Relaxed structures: Co2FeAl

In Co2FeAl, one Co atom in 16 was replaced by Mn or Ir. All runs used one cell of 32 atoms, in which the atoms and the lattice relaxed.

Co2FeAl (Fm-3m), spin-polarized, relaxed in r2SCAN+rVV10:
{"group": "Fm-3m", "cell": {"a": 5.645}, "sites": [["Al", "4b", 0, 0, 0.5], ["Co", "8c", 0.25, 0.25, 0.25], ["Fe", "4a", 0, 0, 0]]}

Co2FeAl (Fm-3m), spin-polarized, relaxed in HSE06:
{"group": "Fm-3m", "cell": {"a": 5.686}, "sites": [["Al", "4b", 0, 0, 0.5], ["Co", "8c", 0.25, 0.25, 0.25], ["Fe", "4a", 0, 0, 0]]}

Mn substituting for Co in Co2FeAl (Fm-3m), 1 in 16, spin-polarized, relaxed in r2SCAN:
{"group": "F-43m", "cell": {"a": 11.374}, "sites": [["Al", "16e", 0.1244, 0.1244, 0.3756], ["Al", "16e", 0.128, 0.128, 0.872], ["Co", "4b", 0, 0, 0.5], ["Co", "4c", 0.25, 0.25, 0.25], ["Co", "4d", 0.25, 0.25, 0.75], ["Co", "24f", 0, 0, 0.2468], ["Co", "24g", 0.0002, 0.25, 0.25], ["Fe", "16e", 0.1246, 0.1246, 0.6246], ["Fe", "16e", 0.1281, 0.1281, 0.1281], ["Mn", "4a", 0, 0, 0]]}

Mn substituting for Co in Co2FeAl (Fm-3m), 1 in 16, spin-polarized, relaxed in PBEsol:
{"group": "F-43m", "cell": {"a": 11.249}, "sites": [["Al", "16e", 0.1254, 0.1254, 0.3746], ["Al", "16e", 0.1258, 0.1258, 0.8742], ["Co", "4b", 0, 0, 0.5], ["Co", "4c", 0.25, 0.25, 0.25], ["Co", "4d", 0.25, 0.25, 0.75], ["Co", "24f", 0, 0, 0.2504], ["Co", "24g", 0.0001, 0.25, 0.25], ["Fe", "16e", 0.1243, 0.1243, 0.1243], ["Fe", "16e", 0.1249, 0.1249, 0.6249], ["Mn", "4a", 0, 0, 0]]}

Mn substituting for Co in Co2FeAl (Fm-3m), 1 in 16, spin-polarized, relaxed in r2SCAN+rVV10:
{"group": "F-43m", "cell": {"a": 11.347}, "sites": [["Al", "16e", 0.1244, 0.1244, 0.3756], ["Al", "16e", 0.128, 0.128, 0.872], ["Co", "4b", 0, 0, 0.5], ["Co", "4c", 0.25, 0.25, 0.25], ["Co", "4d", 0.25, 0.25, 0.75], ["Co", "24f", 0, 0, 0.2468], ["Co", "24g", 0.0002, 0.25, 0.25], ["Fe", "16e", 0.1246, 0.1246, 0.6246], ["Fe", "16e", 0.1281, 0.1281, 0.1281], ["Mn", "4a", 0, 0, 0]]}

Mn substituting for Co in Co2FeAl (Fm-3m), 1 in 16, spin-polarized, relaxed in HSE06:
{"group": "F-43m", "cell": {"a": 11.432}, "sites": [["Al", "16e", 0.1243, 0.1243, 0.3757], ["Al", "16e", 0.1287, 0.1287, 0.8713], ["Co", "4b", 0, 0, 0.5], ["Co", "4c", 0.25, 0.25, 0.25], ["Co", "4d", 0.25, 0.25, 0.75], ["Co", "24f", 0, 0, 0.247], ["Co", "24g", 0, 0.25, 0.25], ["Fe", "16e", 0.1244, 0.1244, 0.6244], ["Fe", "16e", 0.1285, 0.1285, 0.1285], ["Mn", "4a", 0, 0, 0]]}

Ir substituting for Co in Co2FeAl (Fm-3m), 1 in 16, spin-polarized, relaxed in r2SCAN:
{"group": "F-43m", "cell": {"a": 11.377}, "sites": [["Al", "16e", 0.1243, 0.1243, 0.3757], ["Al", "16e", 0.1271, 0.1271, 0.8729], ["Co", "4b", 0, 0, 0.5], ["Co", "4c", 0.25, 0.25, 0.25], ["Co", "4d", 0.25, 0.25, 0.75], ["Co", "24f", 0, 0, 0.2503], ["Co", "24g", 0.0004, 0.25, 0.25], ["Fe", "16e", 0.1249, 0.1249, 0.6249], ["Fe", "16e", 0.1284, 0.1284, 0.1284], ["Ir", "4a", 0, 0, 0]]}

Ir substituting for Co in Co2FeAl (Fm-3m), 1 in 16, spin-polarized, relaxed in PBEsol:
{"group": "F-43m", "cell": {"a": 11.31}, "sites": [["Al", "16e", 0.1244, 0.1244, 0.3756], ["Al", "16e", 0.1274, 0.1274, 0.8726], ["Co", "4b", 0, 0, 0.5], ["Co", "4c", 0.25, 0.25, 0.25], ["Co", "4d", 0.25, 0.25, 0.75], ["Co", "24f", 0, 0, 0.2502], ["Co", "24g", 0.0004, 0.25, 0.25], ["Fe", "16e", 0.1248, 0.1248, 0.6248], ["Fe", "16e", 0.1283, 0.1283, 0.1283], ["Ir", "4a", 0, 0, 0]]}

Ir substituting for Co in Co2FeAl (Fm-3m), 1 in 16, spin-polarized, relaxed in r2SCAN+rVV10:
{"group": "F-43m", "cell": {"a": 11.349}, "sites": [["Al", "16e", 0.1243, 0.1243, 0.3757], ["Al", "16e", 0.1272, 0.1272, 0.8728], ["Co", "4b", 0, 0, 0.5], ["Co", "4c", 0.25, 0.25, 0.25], ["Co", "4d", 0.25, 0.25, 0.75], ["Co", "24f", 0, 0, 0.2503], ["Co", "24g", 0.0004, 0.25, 0.25], ["Fe", "16e", 0.1249, 0.1249, 0.6249], ["Fe", "16e", 0.1283, 0.1283, 0.1283], ["Ir", "4a", 0, 0, 0]]}

Ir substituting for Co in Co2FeAl (Fm-3m), 1 in 16, spin-polarized, relaxed in HSE06:
{"group": "F-43m", "cell": {"a": 11.441}, "sites": [["Al", "16e", 0.124, 0.124, 0.376], ["Al", "16e", 0.1269, 0.1269, 0.8731], ["Co", "4b", 0, 0, 0.5], ["Co", "4c", 0.25, 0.25, 0.25], ["Co", "4d", 0.25, 0.25, 0.75], ["Co", "24f", 0, 0, 0.25], ["Co", "24g", 0.0004, 0.25, 0.25], ["Fe", "16e", 0.1249, 0.1249, 0.6249], ["Fe", "16e", 0.1288, 0.1288, 0.1288], ["Ir", "4a", 0, 0, 0]]}
